Li3GaN2 (I41/amd)

Li3GaN2 was built from Li3BN2 (I41/amd) by replacing B by Ga.

The geometry is from PBEsol (VASP, 520 eV cutoff) under symmetry constraints. Single-point runs followed with the hybrid HSE06@PBE (GPAW). Values from the machine-learned potential PET-OMat-S+D3(BJ) follow a separate relaxation.

Computing times, on virtual CPUs of a shared server
Method | k-points | One run
PBEsol (VASP) | 4×4×4 | not given
HSE06@PBE (GPAW) | 2×2×2 | 2.3 min on 4 CPUs
PET-OMat-S+D3(BJ) | n/a | under 1 s on 1 CPU
One run is the wall time to compute the 24-atom cell from scratch, at fixed geometry with those k-points, plus any analysis of its bands, orbitals and charges, which differs between methods.

A machine-learned potential finds that this structure, once disturbed, distorts and gains at least 79 meV per atom. In PBEsol, the valence edge lies off the points of symmetry and was only roughly located, which at times puts the hole mass 10% or more off.

Band gap (eV): PBEsol gives 1.72, HSE06@PBE gives 2.69
Formation energy (eV/atom): PBEsol gives −0.400, PET-OMat-S+D3(BJ) gives −0.473
Volume per atom (Å³): PBEsol gives 11.30, PET-OMat-S+D3(BJ) gives 10.94
Harmonic-mean electron mass (m_e): PBEsol gives 0.365
Harmonic-mean hole mass (m_e): PBEsol gives 0.90
Mean electronic permittivity: PBEsol gives 5.77
Highest TO phonon at Γ (cm⁻¹): PBEsol gives 931, PET-OMat-S+D3(BJ) gives 964

In PBEsol the gap is nearly direct; the valence edge is mainly N p.

At 0 K, PBEsol finds it unstable, with imaginary vibration at the zone centre (down to 122i cm⁻¹).

The crystal is tetragonal, I41/amd (No. 141, origin choice 1), with a = 7.162 Å, c = 10.572 Å. Its sites are Li 8e (0, 0, 0.3842), 16g (0.252, 0.252, 0); Ga 8e (0, 0, 0.1328); N 16h (0.245, 0, 0.1318).